Computed properties of RbKO (F-43m)

The starting structure is a calculated one from the Alexandria database (agm001235421).

VASP relaxed the cell in r2SCAN, with PBE PAW potentials (O, K_sv, Rb_sv), a 520 eV cutoff, Gaussian smearing of 0.02 eV. That geometry also served for the hybrid HSE06 (VASP). A copy was also relaxed with PBEsol (VASP) and the machine-learned potential PET-OMat-S.

Computing times, on virtual CPUs of a shared Intel Xeon server
Method | k-points | One run
r2SCAN (VASP) | 8×8×8 | not given
PBEsol (VASP) | 8×8×8 | not given
TPSS (Quantum ESPRESSO) | 8×8×8 | 4 min on 2 CPUs
DD-r2SCANH (VASP) | 4×4×4 | not given
HSE06 (VASP) | 4×4×4 | not given
HSE06+BSE (VASP) | 8×8×8 | not given
PET-OMat-S | n/a | under 1 s on 1 CPU
One run is the wall time to compute the 3-atom cell from scratch, at fixed geometry with those k-points, plus any analysis of its bands, orbitals and charges, which differs between methods. One run of DD-r2SCANH (VASP) leaves out the run for its permittivity. The time of a method with +BSE in its name includes its semilocal bands and screening, but not the run whose gap it borrows.

The crystal is cubic (F-43m). Its primitive cell in POSCAR format:
RbKO
1.0
0 3.2874 3.2874
3.2874 0 3.2874
3.2874 3.2874 0
O K Rb
1 1 1
Direct
0.75 0.75 0.75
0.5 0.5 0.5
0 0 0

At 0 K, r2SCAN finds no imaginary vibration at the zone centre.

Band gap (eV): r2SCAN gives 1.98, HSE06 gives 2.88, PBEsol gives 1.61
Formation energy (eV/atom): r2SCAN gives −1.131, PBEsol gives −1.029
Volume per atom (Å³): r2SCAN gives 23.69, PBEsol gives 23.25, PET-OMat-S gives 24.91
Mean static permittivity: PBEsol gives 9.5
Bulk modulus (GPa): PBEsol gives 29, PET-OMat-S gives 26
Harmonic-mean electron mass (m_e): r2SCAN gives 0.386, PBEsol gives 0.360
Long-wavelength refractive index: PBEsol gives 1.84
Shear modulus (GPa): PBEsol gives 10, PET-OMat-S gives 12

In r2SCAN the gap is indirect; the valence edge is mainly O p; the conduction edge is mainly Rb s, K s and O s. The hybrid DD-r2SCANH in the program VASP disagrees on the band gap, giving 4.09 eV. LDA in the program Quantum ESPRESSO disagrees on the volume per atom, giving 21.42 Å³. TASK in the program GPAW has no result, as it didn't converge within the allowed steps. Excitons were added by the Bethe-Salpeter equation (HSE06+BSE, in VASP), on r2SCAN bands moved rigidly to the gap of HSE06. In tests, such excitons' binding energies lay 10 to 90% above those of published calculations. The ions are held still. In a polar crystal their screening weakens the real binding, at times severalfold if it is well under 1 eV. The equation's k-mesh and limited bands can put its refractive index 5% off, or 10% near the absorption edge. HSE06's gap is often 1 to 3 eV too narrow in a wide-gap crystal, and about 1 eV in a thin film, which puts the excitons too low by as much, and an index up to 15% too high. In HSE06+BSE, the lowest direct exciton's binding energy is 0.70 eV, the lowest bright exciton's energy is 2.77 eV and the mean refractive index at 589 nm is 2.14. The binding energy counts from the smallest direct gap, and that exciton is bright.